Monoclinic Ca2FeOsO6 from first principles

The starting structure is Materials Project mp-1105304.

VASP relaxed the atoms and the lattice in PBE+U, with PBE PAW potentials (O, Ca_pv, Fe_pv, Os), a 520 eV cutoff, Gaussian smearing of 0.05 eV, U = 5.3 eV on Fe d and 5×4×3 k-points along the computed cell's own vectors. r2SCAN was run once at that geometry, with no U, from the same starting spins. The spins are collinear and spin–orbit coupling is left out, so no moment has an orbital part. An atom's moment is the part within a sphere round it, so the atoms' moments needn't add up to the cell's. In a test, such moments on V to Ni lay typically 0.2 to 0.4 μB from measured ordered moments. In a test, a search of spin orders like the one below ended with antiparallel spins for three in four known antiferromagnets, and with parallel ones for seven in eight ferromagnets.

Computing times, on virtual CPUs of a shared Intel Xeon server
Method | k-points | Work | Runs | Total CPU time
PBE+U (VASP) | 5×4×3 | 1 cell of 20 atoms, relaxed | 7 | 2 h
r2SCAN (VASP) | 5×4×3 | 1 cell of 20 atoms, fixed geometry | 1 | 87 min
A total includes any relaxation, mostly from another method's geometry, and further runs for band edges, spin states, other properties or references, whose cells and meshes can differ.

The PBE+U formation energy is against the pure elements, each relaxed by the same method but with no U on Fe. It includes the fitted corrections of Wang et al. (2021) that the Materials Project uses: −0.687 eV for each O and −2.256 eV for each Fe. In a test on known compounds, such values lay typically 0.05 eV per atom from measured enthalpies, and over 0.18 in one case of ten. It doesn't show whether the crystal is stable against other compounds.

Property | Method and value
Net spin moment of the 20-atom cell | PBE+U gives 4.00 μB, r2SCAN gives 4.00 μB
Formation energy | PBE+U gives −2.372 eV/atom
Volume | PBE+U gives 11.69 Å³ per atom

In PBE+U the state given has antiparallel spins that don't cancel, and a gap at the computed k-points. Its spins started with sizes of 5 μB on Fe and 1 μB on Os. The crystal was first relaxed from a start with parallel spins, and two other patterns of signs were then tried at that geometry. The lower lay 150 meV per atom of Fe or Os below the first state, so it was relaxed in its turn and is the one given. The first had parallel spins, with a net moment of 15.12 μB for this cell. An order that wasn't tried may lie lower. The relaxation kept the symmetry of the atoms and their starting spins. Any distortions of under 0.02 Å were then averaged out.

The crystal is monoclinic, P21/c (No. 14), with a = 5.415 Å, b = 5.583 Å, c = 9.439 Å, β = 125.0°. These and the sites are of the conventional cell, and the computed one has 20 atoms.

Element | Site | Position | Spin moment in PBE+U (μB) | Spin moment in r2SCAN (μB)
O | 4e | 0.2523, 0.2004, 0.0473 | −0.04 | −0.02
O | 4e | 0.3532, 0.7076, 0.0493 | −0.04 | −0.02
O | 4e | 0.1603, 0.5283, 0.2533 | −0.04 | −0.02
Ca | 4e | 0.7376, 0.4453, 0.2508 | −0.02 | −0.02
Fe | 2c | 0, 0, 1/2 | 4.21 | 4.02
Os | 2b | 1/2, 0, 0 | −1.83 | −1.90